Relaxed structures: In3Ga2P4Sb

Shear strain was applied to In3Ga2P4Sb between [100] and [010]. The strain is the decrease of the right angle between them, in hundredths of a radian. Indices refer to the conventional cell of the ordered crystal (Cm). Only the atoms relaxed in the strained cells.

In3Ga2P4Sb (Cm), relaxed in r2SCANh (our DFT code):
{"group": "Cm", "cell": {"a": 13.695, "b": 4.129, "c": 10.129, "beta": 119.4}, "sites": [["Ga", "2a", 0.0992, 0.5, 0.3876], ["Ga", "2a", 0.2108, 0, 0.8166], ["In", "2a", 0.0029, 0, 0.0016], ["In", "2a", 0.3047, 0.5, 0.1994], ["In", "2a", 0.3834, 0, 0.5963], ["P", "2a", 0.0095, 0, 0.2588], ["P", "2a", 0.2038, 0, 0.0445], ["P", "2a", 0.2863, 0.5, 0.4389], ["P", "2a", 0.395, 0, 0.8551], ["Sb", "2a", 0.1044, 0.5, 0.6514]]}

In3Ga2P4Sb (Cm), relaxed in LDA (CP2K):
{"group": "Cm", "cell": {"a": 13.574, "b": 4.095, "c": 10.038, "beta": 119.43}, "sites": [["Ga", "2a", 0.099, 0.5, 0.3873], ["Ga", "2a", 0.2104, 0, 0.8162], ["In", "2a", 0.0029, 0, 0.0016], ["In", "2a", 0.3048, 0.5, 0.1995], ["In", "2a", 0.3838, 0, 0.5964], ["P", "2a", 0.0096, 0, 0.2589], ["P", "2a", 0.2037, 0, 0.0445], ["P", "2a", 0.2864, 0.5, 0.4391], ["P", "2a", 0.3949, 0, 0.8551], ["Sb", "2a", 0.1045, 0.5, 0.6513]]}

In3Ga2P4Sb (Cm), +0.75% shear strain between [100] and [010], relaxed in HSE06 (our DFT code):
10
Lattice="-0.0155 -4.1397 0 6.8701 2.0955 0.0028 1.8823 2.0768 8.8459" pbc="T T T"
In 0.031 -0.003 0.012
P 2.572 0.012 0.4
In 3.178 -2.059 1.766
P 5.708 2.093 2.286
Ga 6.291 0.024 3.428
P 1.736 -2.065 3.886
In 2.289 0.004 5.275
Sb 5.045 0.023 5.763
Ga 5.689 2.092 7.227
P 8.03 2.1 7.566

In3Ga2P4Sb (Cm), +0.75% shear strain between [100] and [010], relaxed in PBEsol (our DFT code):
10
Lattice="-0.0155 -4.1233 0 6.8402 2.0873 0.0015 1.8724 2.0686 8.804" pbc="T T T"
In 0.032 -0.003 0.013
P 2.562 0.012 0.396
In 3.167 -2.051 1.757
P 5.686 2.085 2.279
Ga 6.262 0.024 3.407
P 1.725 -2.057 3.865
In 2.275 0.004 5.249
Sb 5.024 0.023 5.734
Ga 5.663 2.084 7.193
P 7.991 2.092 7.53

In3Ga2P4Sb (Cm), +0.75% shear strain between [100] and [010], relaxed in r2SCAN (our DFT code):
10
Lattice="-0.0155 -4.1399 0 6.8708 2.0957 0.0025 1.882 2.077 8.8428" pbc="T T T"
In 0.031 -0.003 0.014
P 2.576 0.012 0.393
In 3.181 -2.059 1.763
P 5.712 2.094 2.292
Ga 6.292 0.024 3.429
P 1.73 -2.065 3.881
In 2.287 0.004 5.273
Sb 5.047 0.023 5.762
Ga 5.69 2.092 7.223
P 8.025 2.1 7.564

In3Ga2P4Sb (Cm), +0.75% shear strain between [100] and [010], relaxed in r2SCANh (our DFT code):
10
Lattice="-0.0155 -4.1289 0 6.8552 2.0901 0.0033 1.8788 2.0714 8.8252" pbc="T T T"
In 0.031 -0.003 0.014
P 2.569 0.012 0.394
In 3.173 -2.053 1.761
P 5.698 2.088 2.286
Ga 6.278 0.024 3.423
P 1.728 -2.059 3.874
In 2.284 0.004 5.263
Sb 5.036 0.023 5.751
Ga 5.678 2.086 7.209
P 8.009 2.095 7.549

In3Ga2P4Sb (Cm), +0.75% shear strain between [100] and [010], relaxed in LDA (CP2K):
10
Lattice="-0.0154 -4.0952 0 6.7948 2.073 0.0014 1.8599 2.0545 8.7426" pbc="T T T"
In 0.031 -0.003 0.014
P 2.545 0.012 0.39
In 3.145 -2.036 1.745
P 5.648 2.071 2.265
Ga 6.219 0.023 3.388
P 1.713 -2.042 3.839
In 2.266 0.004 5.214
Sb 4.991 0.022 5.695
Ga 5.623 2.069 7.137
P 7.936 2.078 7.477

In3Ga2P4Sb (Cm), +1.5% shear strain between [100] and [010], relaxed in HSE06 (our DFT code):
10
Lattice="-0.0311 -4.1397 0 6.8779 2.1213 0.0028 1.8901 2.0839 8.8459" pbc="T T T"
In 0.031 -0.006 0.012
P 2.572 0.024 0.4
In 3.17 -2.048 1.766
P 5.716 2.117 2.286
Ga 6.291 0.048 3.428
P 1.728 -2.06 3.886
In 2.289 0.009 5.275
Sb 5.045 0.045 5.763
Ga 5.697 2.114 7.227
P 8.038 2.13 7.566

In3Ga2P4Sb (Cm), +1.5% shear strain between [100] and [010], relaxed in PBEsol (our DFT code):
10
Lattice="-0.0309 -4.1233 0 6.8479 2.1129 0.0015 1.8801 2.0756 8.804" pbc="T T T"
In 0.032 -0.006 0.013
P 2.562 0.024 0.396
In 3.159 -2.04 1.757
P 5.693 2.109 2.279
Ga 6.262 0.048 3.407
P 1.717 -2.052 3.865
In 2.275 0.008 5.249
Sb 5.024 0.045 5.734
Ga 5.671 2.106 7.193
P 7.999 2.122 7.53

In3Ga2P4Sb (Cm), +1.5% shear strain between [100] and [010], relaxed in r2SCAN (our DFT code):
10
Lattice="-0.0311 -4.1399 0 6.8785 2.1214 0.0025 1.8897 2.084 8.8428" pbc="T T T"
In 0.031 -0.006 0.014
P 2.576 0.024 0.393
In 3.174 -2.048 1.763
P 5.72 2.117 2.292
Ga 6.292 0.048 3.429
P 1.723 -2.06 3.881
In 2.287 0.008 5.273
Sb 5.047 0.046 5.762
Ga 5.698 2.114 7.223
P 8.032 2.13 7.564

In3Ga2P4Sb (Cm), +1.5% shear strain between [100] and [010], relaxed in r2SCANh (our DFT code):
10
Lattice="-0.031 -4.1289 0 6.863 2.1157 0.0033 1.8865 2.0784 8.8252" pbc="T T T"
In 0.031 -0.006 0.014
P 2.569 0.024 0.393
In 3.166 -2.042 1.761
P 5.706 2.112 2.286
Ga 6.278 0.048 3.423
P 1.721 -2.054 3.874
In 2.284 0.008 5.263
Sb 5.036 0.045 5.751
Ga 5.686 2.108 7.209
P 8.017 2.125 7.549

In3Ga2P4Sb (Cm), +1.5% shear strain between [100] and [010], relaxed in LDA (CP2K):
10
Lattice="-0.0307 -4.0952 0 6.8025 2.0984 0.0014 1.8676 2.0614 8.7426" pbc="T T T"
In 0.031 -0.006 0.014
P 2.545 0.024 0.39
In 3.137 -2.025 1.745
P 5.655 2.094 2.265
Ga 6.219 0.047 3.388
P 1.705 -2.038 3.839
In 2.266 0.008 5.214
Sb 4.991 0.045 5.695
Ga 5.631 2.091 7.137
P 7.943 2.108 7.477

In3Ga2P4Sb (Cm), +2.25% shear strain between [100] and [010], relaxed in HSE06 (our DFT code):
10
Lattice="-0.0466 -4.1397 0 6.8856 2.147 0.0029 1.8978 2.0909 8.8459" pbc="T T T"
In 0.031 -0.009 0.012
P 2.572 0.036 0.4
In 3.163 -2.037 1.766
P 5.724 2.141 2.286
Ga 6.292 0.072 3.428
P 1.72 -2.055 3.886
In 2.289 0.013 5.275
Sb 5.045 0.068 5.763
Ga 5.705 2.135 7.227
P 8.046 2.161 7.566

In3Ga2P4Sb (Cm), +2.25% shear strain between [100] and [010], relaxed in PBEsol (our DFT code):
10
Lattice="-0.0464 -4.1233 0 6.8556 2.1385 0.0015 1.8878 2.0826 8.804" pbc="T T T"
In 0.032 -0.009 0.013
P 2.562 0.036 0.396
In 3.152 -2.029 1.757
P 5.701 2.133 2.279
Ga 6.262 0.072 3.408
P 1.71 -2.047 3.865
In 2.275 0.012 5.25
Sb 5.024 0.068 5.734
Ga 5.678 2.128 7.193
P 8.006 2.152 7.53

In3Ga2P4Sb (Cm), +2.25% shear strain between [100] and [010], relaxed in r2SCAN (our DFT code):
10
Lattice="-0.0466 -4.1399 0 6.8863 2.1471 0.0025 1.8975 2.091 8.8428" pbc="T T T"
In 0.031 -0.009 0.014
P 2.576 0.036 0.393
In 3.166 -2.037 1.763
P 5.727 2.141 2.292
Ga 6.292 0.073 3.429
P 1.715 -2.055 3.881
In 2.287 0.012 5.273
Sb 5.047 0.068 5.762
Ga 5.706 2.136 7.223
P 8.04 2.16 7.564

In3Ga2P4Sb (Cm), +2.25% shear strain between [100] and [010], relaxed in r2SCANh (our DFT code):
10
Lattice="-0.0465 -4.1289 0 6.8707 2.1414 0.0033 1.8943 2.0854 8.8252" pbc="T T T"
In 0.031 -0.009 0.014
P 2.569 0.036 0.393
In 3.158 -2.031 1.761
P 5.714 2.135 2.286
Ga 6.278 0.072 3.423
P 1.713 -2.05 3.874
In 2.284 0.013 5.263
Sb 5.036 0.068 5.751
Ga 5.694 2.13 7.209
P 8.025 2.155 7.549

In3Ga2P4Sb (Cm), +2.25% shear strain between [100] and [010], relaxed in LDA (CP2K):
10
Lattice="-0.0461 -4.0952 0 6.8102 2.1239 0.0014 1.8753 2.0684 8.7426" pbc="T T T"
In 0.031 -0.009 0.014
P 2.545 0.036 0.39
In 3.13 -2.014 1.745
P 5.663 2.117 2.265
Ga 6.219 0.07 3.388
P 1.698 -2.033 3.839
In 2.266 0.012 5.214
Sb 4.991 0.067 5.695
Ga 5.639 2.113 7.137
P 7.951 2.138 7.477
